Computed properties of AlNbO4 (P21)

AlNbO4 was modelled from YNbO4 (P21; itself made from ZrO2 by substitution) by replacing Y by Al.

Method
Our DFT code relaxed the cell in PBEsol, with our DFT code's soft PAW datasets, plane waves to 420 eV, Gaussian smearing of 0.02 eV. That geometry also served for the hybrid HSE06 (VASP). A copy was also relaxed with the machine-learned potential SevenNet-l3i5.

Computing times, on virtual CPUs of a shared Intel Xeon (Granite Rapids) server
Method | k-points | One run
PBEsol (our DFT code) | 5×5×5 | 55 s on 1 CPU
r2SCAN (VASP) | 5×5×5 | not given
HSE06 (VASP) | 3×3×3 | not given
SevenNet-l3i5 | n/a | under 1 s on 1 CPU
One run is the wall time to compute the 12-atom cell from scratch, at fixed geometry with those k-points, plus any analysis of its bands, orbitals and charges, which differs between methods.

The HSE06 k-mesh misses a band edge, which was reached by a step of 0.09 eV along the PBEsol bands.

Structure
The crystal is monoclinic (P21). Its primitive cell in fractional coordinates:
a, b, c = 4.89, 4.722, 5.119 Å; α, β, γ = 90°, 97.28°, 90°
O 0.0845 0.2169 0.6321
O 0.0482 0.2995 0.1356
O 0.5973 0.2143 0.8284
O 0.4027 0.7143 0.1716
O 0.535 0.2283 0.3138
O 0.465 0.7283 0.6862
O 0.9155 0.7169 0.3679
O 0.9518 0.7995 0.8644
Al 0.7525 0.9893 0.5611
Al 0.2475 0.4893 0.4389
Nb 0.7226 0.5516 0.0378
Nb 0.2774 0.0516 0.9622

Stability
At 0 K, PBEsol finds no imaginary vibration at the zone centre.

Properties
Property | Method and value
Band gap (eV) | PBEsol gives 2.57, HSE06 gives 4.07
Formation energy (eV/atom) | PBEsol gives −2.809, SevenNet-l3i5 gives −2.623
Volume per atom (Å³) | PBEsol gives 9.77, SevenNet-l3i5 gives 10.21
Bulk modulus (GPa) | PBEsol gives 225, SevenNet-l3i5 gives 202

In PBEsol the gap is indirect; the valence edge is mainly O p; the conduction edge is mainly Nb d and O p.

Experiment
A sample of this composition has been made, with a cell that fits C2/m (Powder Diffraction, 1991).